Ru3Pt5 (Cmmm)

Ru3Pt5 was built from Fe3Ni5 (Cmmm) by replacing Fe by Ru, then replacing Ni by Pt.

Method
Structure relaxed by r2SCAN in the program VASP. Relaxed separately: the machine-learned potential PET-OMat-S.

Computing times, on virtual CPUs of a shared Intel Xeon server
Method | k-points | One run
r2SCAN (VASP) | 8×8×11 | not given
r2SCAN (GPAW) | 8×8×11 | 8.2 min on 8 CPUs
mBEEF (VASP) | 8×8×11 | not given
SCAN (VASP) | 8×8×11 | not given
PET-OMat-S | n/a | under 1 s on 1 CPU
One run is the wall time to compute the 8-atom cell from scratch, at fixed geometry with those k-points, plus any analysis of its bands, orbitals and charges, which differs between methods.

The density of states is a broadened average over interpolated bands, and can be 20% or more from the value at the Fermi level itself.

Structure
data_Ru3Pt5
_symmetry_space_group_name_H-M 'Cmmm'
_symmetry_Int_Tables_number 65
_cell_length_a 7.754
_cell_length_b 7.812
_cell_length_c 3.866
_cell_angle_alpha 90
_cell_angle_beta 90
_cell_angle_gamma 90
loop_
_atom_site_label
_atom_site_fract_x
_atom_site_fract_y
_atom_site_fract_z
Ru1 0 0 0
Ru2 0.2443 0 0.5
Pt1 0 0.5 0
Pt2 0.25 0.25 0
Pt3 0 0.2451 0.5

Stability
At 0 K, PET-OMat-S finds no imaginary vibration in a supercell of 64 atoms. In r2SCAN it is unstable against its elements.

Properties
Property | Method and value
Formation energy (eV/atom) | r2SCAN gives 0.055, PET-OMat-S gives 0.052
Volume per atom (Å³) | r2SCAN gives 14.64, PET-OMat-S gives 14.87
Bulk modulus (GPa) | PET-OMat-S gives 258
Density of states at E_F (states/eV per atom) | r2SCAN gives 1.30

It has no band gap in r2SCAN, and the states at the Fermi level are mainly Pt d and Ru d.